Relaxed structures: Cs4Os8O23N

A second N atom was put on O sites at different distances from the first, in N-doped CsOs2O6. All runs used one cell of 36 atoms, in which the atoms and the lattice relaxed.

Cs4Os8O23N (C2), relaxed in r2SCAN:
{"group": "C2", "cell": {"a": 10.146, "b": 10.157, "c": 10.147, "beta": 90.35}, "sites": [["Cs", "2a", 0, 0.5039, 0], ["Cs", "2b", 0, 0.0075, 0.5], ["Cs", "4c", 0.2486, 0.2521, 0.7499], ["N", "2b", 0, 0.6659, 0.5], ["O", "2a", 0, 0.1737, 0], ["O", "2a", 0, 0.8208, 0], ["O", "2b", 0, 0.3231, 0.5], ["O", "4c", 0.0005, 0.4988, 0.3034], ["O", "4c", 0.0005, 0.9992, 0.8049], ["O", "4c", 0.0634, 0.7522, 0.7504], ["O", "4c", 0.0659, 0.249, 0.2513], ["O", "4c", 0.1936, 0.9996, 0.9994], ["O", "4c", 0.1974, 0.4984, 0.4994], ["O", "4c", 0.248, 0.0507, 0.2486], ["O", "4c", 0.2486, 0.7481, 0.9335], ["O", "4c", 0.2487, 0.2522, 0.4352], ["O", "4c", 0.2491, 0.4454, 0.2483], ["Os", "4c", 0.1218, 0.6283, 0.6211], ["Os", "4c", 0.125, 0.3784, 0.374], ["Os", "4c", 0.1258, 0.8766, 0.875], ["Os", "4c", 0.1263, 0.1236, 0.1271]]}

Cs4Os8O23N (C2), relaxed in PBEsol:
{"group": "C2", "cell": {"a": 10.126, "b": 10.139, "c": 10.126, "beta": 90.28}, "sites": [["Cs", "2a", 0, 0.5055, 0], ["Cs", "2b", 0, 0.0085, 0.5], ["Cs", "4c", 0.249, 0.2526, 0.749], ["N", "2b", 0, 0.665, 0.5], ["O", "2a", 0, 0.1733, 0], ["O", "2a", 0, 0.8217, 0], ["O", "2b", 0, 0.3243, 0.5], ["O", "4c", 0.0001, 0.4988, 0.6977], ["O", "4c", 0.0008, 0.9994, 0.8043], ["O", "4c", 0.0638, 0.7518, 0.7503], ["O", "4c", 0.0661, 0.2488, 0.2513], ["O", "4c", 0.1948, 0.9993, 0], ["O", "4c", 0.1986, 0.4987, 0.4993], ["O", "4c", 0.2482, 0.0496, 0.2492], ["O", "4c", 0.2488, 0.748, 0.9338], ["O", "4c", 0.2488, 0.252, 0.4354], ["O", "4c", 0.2489, 0.4467, 0.2482], ["Os", "4c", 0.1225, 0.6273, 0.6216], ["Os", "4c", 0.1252, 0.3784, 0.3739], ["Os", "4c", 0.1261, 0.8766, 0.8749], ["Os", "4c", 0.1262, 0.123, 0.127]]}

Cs2Os4O11N (P1), close pair, relaxed in r2SCAN:
36
Lattice="-5.0699 -0.011 5.0639 -5.0933 0.0195 -5.0873 0.0084 -10.1636 0.0305" pbc="T T T"
O -5.099 -1.866 -5.058
Os -3.818 -8.885 -3.773
Os -6.343 -1.257 -3.789
O -5.112 -10.127 -3.033
O -4.522 -7.607 -2.582
O -2.56 -9.506 -2.487
Cs -7.595 -7.618 -2.512
O -7.601 -4.461 -2.529
O -5.688 -2.495 -2.511
O -5.099 -5.029 -1.998
Os -6.322 -3.822 -1.261
Os -3.758 -6.343 -1.223
O -7.616 -2.545 -0.738
O -2.475 -7.634 -0.632
N -5.064 -6.796 0.013
Cs -10.09 -5.12 -0.007
O -7.024 -5.053 0.001
N -3.344 -5.075 0.018
O -5.105 -3.119 0.009
Cs -5.016 -0.064 0.012
O -8.385 -0.019 0.002
O -1.836 -0.002 -0.007
O -7.608 -7.661 0.643
O -2.532 -2.531 0.692
Os -6.275 -6.412 1.225
Os -3.763 -3.889 1.243
O -5.123 -5.031 2.026
O -5.639 -7.666 2.545
O -7.598 -5.689 2.492
Cs -7.582 -2.636 2.496
O -2.584 -0.573 2.49
O -4.541 -2.534 2.555
O -5.056 -10.161 3.101
Os -6.311 -8.923 3.808
Os -3.81 -1.314 3.783
O -5.057 -8.24 5.078

Cs2Os4O11N (P1), close pair, relaxed in PBEsol:
36
Lattice="-5.0644 -0.01 5.0592 -5.0815 0.0154 -5.0763 0.0054 -10.1436 0.0255" pbc="T T T"
O -5.091 -1.879 -5.052
Os -3.817 -8.87 -3.77
Os -6.33 -1.255 -3.777
O -5.103 -10.109 -3.018
O -4.527 -7.586 -2.58
O -2.558 -9.488 -2.49
Cs -7.578 -7.605 -2.505
O -7.588 -4.457 -2.522
O -5.666 -2.489 -2.501
O -5.087 -5.024 -2.004
Os -6.314 -3.814 -1.259
Os -3.761 -6.332 -1.23
O -7.607 -2.539 -0.742
O -2.481 -7.619 -0.636
N -5.058 -6.781 0.01
Cs -10.06 -5.123 -0.002
N -3.345 -5.065 0.017
O -7.014 -5.043 0.008
O -5.098 -3.11 0.015
Cs -4.979 -0.089 0.016
O -8.379 -0.023 0.006
O -1.817 -0.002 -0.004
O -7.597 -7.645 0.645
O -2.532 -2.526 0.699
Os -6.273 -6.396 1.228
Os -3.764 -3.874 1.249
O -5.119 -5.024 2.033
O -5.624 -7.644 2.545
O -7.591 -5.671 2.491
Cs -7.562 -2.662 2.493
O -4.55 -2.534 2.546
O -2.586 -0.568 2.484
O -5.052 -10.143 3.081
Os -6.306 -8.901 3.799
Os -3.814 -1.306 3.777
O -5.053 -8.215 5.069

Cs2Os4O11N (C2), middle pair, relaxed in r2SCAN:
{"group": "C2", "cell": {"a": 10.14, "b": 10.159, "c": 10.149, "beta": 90.0}, "sites": [["Cs", "2a", 0, 0.5, 0], ["Cs", "2b", 0, 0, 0.5], ["Cs", "4c", 0.25, 0.25, 0.75], ["N", "2b", 0, 0.337, 0.5], ["N", "2b", 0, 0.6629, 0.5], ["O", "2a", 0, 0.1745, 0], ["O", "2a", 0, 0.8256, 0], ["O", "4c", 0, 0.5, 0.2993], ["O", "4c", 0, 0, 0.8034], ["O", "4c", 0.0637, 0.7536, 0.7484], ["O", "4c", 0.0638, 0.2464, 0.2516], ["O", "4c", 0.1929, 0, 0], ["O", "4c", 0.2008, 0.5, 0.5], ["O", "4c", 0.249, 0.9485, 0.7526], ["O", "4c", 0.2491, 0.0515, 0.2474], ["O", "4c", 0.25, 0.75, 0.9305], ["O", "4c", 0.25, 0.75, 0.5641], ["Os", "4c", 0.1212, 0.6256, 0.6215], ["Os", "4c", 0.1212, 0.3744, 0.3785], ["Os", "4c", 0.1264, 0.1231, 0.1267], ["Os", "4c", 0.1264, 0.8768, 0.8733]]}

Cs2Os4O11N (C2), middle pair, relaxed in PBEsol:
{"group": "C2", "cell": {"a": 10.122, "b": 10.141, "c": 10.129, "beta": 90.0}, "sites": [["Cs", "2a", 0, 0.5, 0], ["Cs", "2b", 0, 0, 0.5], ["Cs", "4c", 0.25, 0.75, 0.252], ["N", "2b", 0, 0.3376, 0.5], ["N", "2b", 0, 0.6624, 0.5], ["O", "2a", 0, 0.1734, 0], ["O", "2a", 0, 0.8263, 0], ["O", "4c", 0, 0, 0.8028], ["O", "4c", 0, 0.5, 0.7015], ["O", "4c", 0.064, 0.2468, 0.2514], ["O", "4c", 0.0642, 0.7532, 0.7486], ["O", "4c", 0.1945, 0.9999, 0], ["O", "4c", 0.2016, 0.5, 0.5], ["O", "4c", 0.2492, 0.0503, 0.2477], ["O", "4c", 0.2493, 0.9497, 0.7523], ["O", "4c", 0.25, 0.25, 0.0689], ["O", "4c", 0.25, 0.25, 0.4358], ["Os", "4c", 0.1218, 0.3749, 0.3779], ["Os", "4c", 0.1218, 0.6252, 0.6221], ["Os", "4c", 0.1264, 0.1229, 0.1266], ["Os", "4c", 0.1264, 0.8772, 0.8734]]}

Cs2Os4O11N (P1), far pair, relaxed in r2SCAN:
36
Lattice="-5.0935 0 5.0714 -5.0946 0 -5.0725 0 -10.1435 -0.0001" pbc="T T T"
Os -6.359 -1.25 -3.81
O -5.101 -10.132 -3.2
O -2.581 -9.552 -2.512
Cs -7.527 -7.61 -2.512
O -4.494 -7.628 -2.54
O -7.616 -4.465 -2.52
O -5.798 -2.519 -2.531
O -5.126 -5.083 -1.944
Os -8.906 -1.286 -1.274
Os -3.737 -6.296 -1.231
Os -6.332 -3.817 -1.248
O -7.647 -2.547 -0.664
O -2.536 -7.612 -0.548
O -10.163 -8.214 0.015
O -5.092 -7.028 -0.021
Cs -10.073 -5.07 0.023
O -7.041 -5.052 -0.004
N -3.371 -5.064 0
O -5.128 -3.128 0.023
O -0.036 -1.916 -0.032
O -8.345 -0.017 0.004
Cs -5.005 -0.002 -0.022
O -1.974 -0.009 0.018
O -7.672 -7.597 0.592
O -2.52 -2.533 0.591
Os -3.755 -3.844 1.231
Os -8.879 -8.863 1.288
Os -6.284 -6.383 1.305
O -5.083 -5.067 1.988
N -5.918 -7.616 2.535
O -7.639 -5.652 2.515
Cs -7.552 -2.534 2.513
O -2.583 -0.619 2.504
O -4.52 -2.527 2.553
O -5.066 -0.003 3.126
Os -6.302 -8.835 3.767

Cs2Os4O11N (P1), far pair, relaxed in PBEsol:
36
Lattice="-5.0878 -0.0002 5.0625 -5.0889 0 -5.0636 -0.0002 -10.125 0.0002" pbc="T T T"
Os -6.353 -1.247 -3.801
O -5.102 -10.107 -3.183
O -2.578 -9.541 -2.506
Cs -7.485 -7.586 -2.514
O -4.491 -7.609 -2.536
O -7.614 -4.459 -2.515
O -5.805 -2.515 -2.525
O -5.119 -5.078 -1.948
Os -8.897 -1.284 -1.27
Os -3.737 -6.288 -1.237
Os -6.326 -3.808 -1.249
O -7.646 -2.549 -0.652
O -2.535 -7.601 -0.546
Cs -4.968 -10.12 -0.012
O -10.157 -8.197 0.017
O -5.085 -7.019 -0.025
Cs -10.029 -5.07 0.017
N -3.371 -5.053 -0.003
O -7.035 -5.047 -0.005
O -5.122 -3.115 0.025
O -0.038 -1.918 -0.028
O -8.349 -0.016 0.006
O -1.981 -0.007 0.016
O -7.662 -7.579 0.583
O -2.526 -2.521 0.591
Os -3.758 -3.831 1.234
Os -8.87 -8.848 1.282
Os -6.281 -6.368 1.295
O -5.079 -5.056 1.985
N -5.915 -7.603 2.528
O -7.629 -5.638 2.506
Cs -7.513 -2.537 2.519
O -4.526 -2.525 2.547
O -2.582 -0.614 2.503
O -5.07 -0.011 3.122
Os -6.302 -8.825 3.765

CsOs2O6 (C2), relaxed in r2SCAN:
{"group": "C2", "cell": {"a": 10.147, "b": 10.147, "c": 10.14, "beta": 90.0}, "sites": [["Cs", "2a", 0, 0.5001, 0], ["Cs", "2b", 0, 0.9999, 0.5], ["Cs", "4c", 0.25, 0.25, 0.75], ["O", "2a", 0, 0.1815, 0], ["O", "2a", 0, 0.8186, 0], ["O", "2b", 0, 0.3183, 0.5], ["O", "2b", 0, 0.6816, 0.5], ["O", "4c", 0, 0.5, 0.6895], ["O", "4c", 0, 0, 0.8107], ["O", "4c", 0.0681, 0.75, 0.75], ["O", "4c", 0.0684, 0.25, 0.25], ["O", "4c", 0.1955, 0.5, 0.5], ["O", "4c", 0.1958, 0, 0], ["O", "4c", 0.2499, 0.7501, 0.5607], ["O", "4c", 0.2499, 0.7499, 0.9394], ["O", "4c", 0.25, 0.9455, 0.75], ["O", "4c", 0.25, 0.0545, 0.25], ["Os", "4c", 0.1258, 0.3758, 0.375], ["Os", "4c", 0.1258, 0.1241, 0.125], ["Os", "4c", 0.1258, 0.6242, 0.625], ["Os", "4c", 0.1259, 0.8758, 0.875]]}

CsOs2O6 (C2), relaxed in PBEsol:
{"group": "C2", "cell": {"a": 10.13, "b": 10.13, "c": 10.122, "beta": 90.0}, "sites": [["Cs", "2a", 0, 0.5, 0], ["Cs", "2b", 0, 0, 0.5], ["Cs", "4c", 0.25, 0.25, 0.75], ["O", "2a", 0, 0.1808, 0], ["O", "2a", 0, 0.8193, 0], ["O", "2b", 0, 0.3194, 0.5], ["O", "2b", 0, 0.6806, 0.5], ["O", "4c", 0, 0, 0.8096], ["O", "4c", 0, 0.5, 0.6903], ["O", "4c", 0.0688, 0.75, 0.75], ["O", "4c", 0.069, 0.25, 0.25], ["O", "4c", 0.1965, 0, 0], ["O", "4c", 0.1967, 0.5, 0.5], ["O", "4c", 0.2499, 0.7499, 0.9396], ["O", "4c", 0.2499, 0.75, 0.5604], ["O", "4c", 0.25, 0.4469, 0.25], ["O", "4c", 0.25, 0.5531, 0.75], ["Os", "4c", 0.126, 0.1239, 0.125], ["Os", "4c", 0.126, 0.3761, 0.375], ["Os", "4c", 0.1261, 0.8761, 0.8749], ["Os", "4c", 0.1261, 0.6239, 0.625]]}
